Orthorhombic Mo2Ru3Cu2Rh from first principles

Mo2Ru3Cu2Rh was derived from Mo2Ru3Ir2Rh (Amm2; itself made from MoRu3 by substitution) by replacing Ir by Cu.

Structure relaxed by r2SCAN in a DFT program. Relaxed separately: the hybrid HSE06 and PBEsol.

Computing times, on virtual CPUs of a shared AMD EPYC server
Method | k-points | One run
r2SCAN | 8×7×7 | 91 s on 1 CPU
PBEsol | 8×7×7 | 65 s on 1 CPU
r2SCAN+SOC | 8×7×7 | 99 s on 2 CPUs
HSE06 | 7×6×6 | 95 s on 4 CPUs
One run is the wall time to compute the 8-atom cell from scratch, at fixed geometry with those k-points, plus any analysis of its bands, orbitals and charges, which differs between methods.

The resistivity is only the part that phonons cause in a perfect, ordered crystal, by the Boltzmann equation with harmonic phonons and no thermal expansion. In tests, half of 74 compounds measured 1.1 to 2 times r2SCAN's value, or 1.2 to 2.1 times PBEsol's, in part from their defects. A quarter measured more, carbides often several times as much, and a few about a third less than was computed. The mean over directions is the inverse of the mean conductivity, and is near a polycrystal's value. HSE06 tends to make a metal's bands too wide and its moments too large, so a GGA is often nearer to measurement. The density of states is a broadened average over interpolated bands, and can be 20% or more from the value at the Fermi level itself.

The crystal is orthorhombic (Amm2). Its primitive cell in extended XYZ format, in Å:
8
Lattice="4.2752 0 0 0 2.7213 4.6651 0 -2.7213 4.6651" pbc="T T T"
Mo 2.138 0 6.202
Mo 0 0 3.141
Ru 0 0 7.786
Ru 0 -1.375 5.382
Ru 0 1.375 5.382
Rh 2.138 0 1.622
Cu 2.138 1.404 3.903
Cu 2.138 -1.404 3.903

At 0 K, r2SCAN finds no imaginary vibration in a supercell of 96 atoms. In r2SCAN it is unstable against its elements.

Property | r2SCAN | HSE06 | PBEsol
Formation energy (eV/atom) | 0.044 | 0.066 | 0.041
Volume per atom (Å³) | 13.57 | 13.40 | 13.37
Resistivity from phonons at 300 K (mean over directions), in μΩ cm | 26.5 | n/a | 24.5
Bulk modulus (GPa) | n/a | n/a | 281
Density of states at E_F (states/eV per atom) | 0.68 | 0.50 | 0.71

It has no band gap in r2SCAN, and the states at the Fermi level are mainly Ru d and Mo d. It has none in HSE06 either.